Relaxed structures: Cs2LaAgI6

The outermost plane of I on both faces of a (10-10) film of Cs2LaAgI6 was replaced by Cl or Br. The film has 10 atoms in its cell. They relaxed, at the in-plane lattice that an earlier step gave it.

A (10-10) film of Cs2LaAgI6, about 7 Å thick, relaxed in PBEsol (GPAW):
10
Lattice="8.3623 0 0 0 7.0554 0 0 0 18.0157" pbc="T T F"
I 4.181 1.578 6.575
Cs 0 1.729 7.111
I 1.982 5.297 7.655
I 6.381 5.297 7.655
Ag 4.181 0 9.008
La 4.181 3.528 9.008
I 1.982 1.758 10.361
I 6.381 1.758 10.361
Cs 0 5.326 10.905
I 4.181 5.478 11.441

A (10-10) film of Cs2LaAgI6, about 7 Å thick, relaxed in SG4 (VASP):
10
Lattice="8.3623 0 0 0 7.0554 0 0 0 18.0157" pbc="T T F"
I 4.181 1.587 6.573
Cs 0 1.745 7.098
I 1.994 5.308 7.663
I 6.368 5.308 7.663
Ag 4.181 0 9.008
La 4.181 3.528 9.008
I 1.994 1.747 10.352
I 6.368 1.747 10.352
Cs 0 5.311 10.917
I 4.181 5.468 11.442

A (10-10) film of Cs2LaAgI6, about 7 Å thick, relaxed in r2SCAN (VASP):
10
Lattice="8.3623 0 0 0 7.0554 0 0 0 18.0157" pbc="T T F"
I 4.181 1.631 6.496
Cs 0 1.734 7.001
I 1.979 5.309 7.63
I 6.383 5.309 7.63
Ag 4.181 0 9.008
La 4.181 3.528 9.008
I 1.979 1.747 10.386
I 6.383 1.747 10.386
Cs 0 5.321 11.015
I 4.181 5.424 11.52

A (10-10) film of Cs2LaAgI6, about 7 Å thick, with Cl for the outermost I, relaxed in PBEsol (GPAW):
10
Lattice="8.3623 0 0 0 7.0554 0 0 0 17.8507" pbc="T T F"
Cl 4.181 1.716 6.894
Cs 0 1.738 7.085
I 2.009 5.343 7.529
I 6.353 5.343 7.529
Ag 4.181 0 8.925
La 4.181 3.528 8.925
I 2.009 1.712 10.322
I 6.353 1.712 10.322
Cs 0 5.317 10.766
Cl 4.181 5.339 10.957

A (10-10) film of Cs2LaAgI6, about 7 Å thick, with Cl for the outermost I, relaxed in SG4 (VASP):
10
Lattice="8.3623 0 0 0 7.0554 0 0 0 17.8507" pbc="T T F"
Cl 4.181 1.747 6.877
Cs 0 1.753 7.066
I 2.023 5.362 7.542
I 6.34 5.362 7.542
Ag 4.181 0 8.925
La 4.181 3.528 8.925
I 2.023 1.693 10.308
I 6.34 1.693 10.308
Cs 0 5.302 10.785
Cl 4.181 5.308 10.974

A (10-10) film of Cs2LaAgI6, about 7 Å thick, with Cl for the outermost I, relaxed in r2SCAN (VASP):
10
Lattice="8.3623 0 0 0 7.0554 0 0 0 17.8507" pbc="T T F"
Cl 4.181 1.734 6.853
Cs 0 1.741 6.998
I 2.007 5.333 7.475
I 6.356 5.333 7.475
Ag 4.181 0 8.925
La 4.181 3.528 8.925
I 2.007 1.722 10.375
I 6.356 1.722 10.375
Cs 0 5.314 10.853
Cl 4.181 5.322 10.997

A (10-10) film of Cs2LaAgI6, about 7 Å thick, with Br for the outermost I, relaxed in PBEsol (GPAW):
10
Lattice="8.3623 0 0 0 7.0554 0 0 0 17.8507" pbc="T T F"
Br 4.181 1.667 6.721
Cs 0 1.736 7.061
I 2 5.329 7.548
I 6.362 5.329 7.548
Ag 4.181 0 8.925
La 4.181 3.528 8.925
I 2 1.727 10.302
I 6.362 1.727 10.302
Cs 0 5.319 10.79
Br 4.181 5.389 11.13

A (10-10) film of Cs2LaAgI6, about 7 Å thick, with Br for the outermost I, relaxed in SG4 (VASP):
10
Lattice="8.3623 0 0 0 7.0554 0 0 0 17.8507" pbc="T T F"
Br 4.181 1.688 6.71
Cs 0 1.752 7.044
I 2.014 5.343 7.559
I 6.349 5.343 7.559
Ag 4.181 0 8.925
La 4.181 3.528 8.925
I 2.014 1.712 10.292
I 6.349 1.712 10.292
Cs 0 5.303 10.807
Br 4.181 5.368 11.141

A (10-10) film of Cs2LaAgI6, about 7 Å thick, with Br for the outermost I, relaxed in r2SCAN (VASP):
10
Lattice="8.3623 0 0 0 7.0554 0 0 0 17.8507" pbc="T T F"
Br 4.181 1.696 6.669
Cs 0 1.74 6.966
I 1.998 5.325 7.503
I 6.365 5.325 7.503
Ag 4.181 0 8.925
La 4.181 3.528 8.925
I 1.998 1.73 10.347
I 6.365 1.73 10.347
Cs 0 5.315 10.885
Br 4.181 5.36 11.181
